Relaxed structures: NiCu

Films of NiCu with (110) faces were cut to different thicknesses. Each has the bulk's composition, and bare surfaces. Indices refer to the conventional cell of the ordered crystal (P4/mmm). On the cubic axes of the simpler crystal in which Ni and Cu aren't told apart, (110) is of the type {100}. The in-plane lattice was held at the bulk's, and all atoms relaxed.

The (110) surface of NiCu (P4/mmm), 5.2 Å film, relaxed in PBEsol (VASP):
6
Lattice="3.548 0 0 0 3.4883 0 0 0 16.4887" pbc="T T F"
Cu 0 1.744 6.496
Ni 1.774 0 6.567
Cu 0 0 8.244
Ni 1.774 1.744 8.244
Ni 1.774 0 9.922
Cu 0 1.744 9.993

The (110) surface of NiCu (P4/mmm), 8.7 Å film, relaxed in PBEsol (VASP):
10
Lattice="3.548 0 0 0 3.4883 0 0 0 19.9775" pbc="T T F"
Cu 0 1.744 6.498
Ni 1.774 0 6.571
Cu 0 0 8.243
Ni 1.774 1.744 8.239
Ni 1.774 0 9.989
Cu 0 1.744 9.989
Cu 0 0 11.735
Ni 1.774 1.744 11.739
Ni 1.774 0 13.406
Cu 0 1.744 13.479
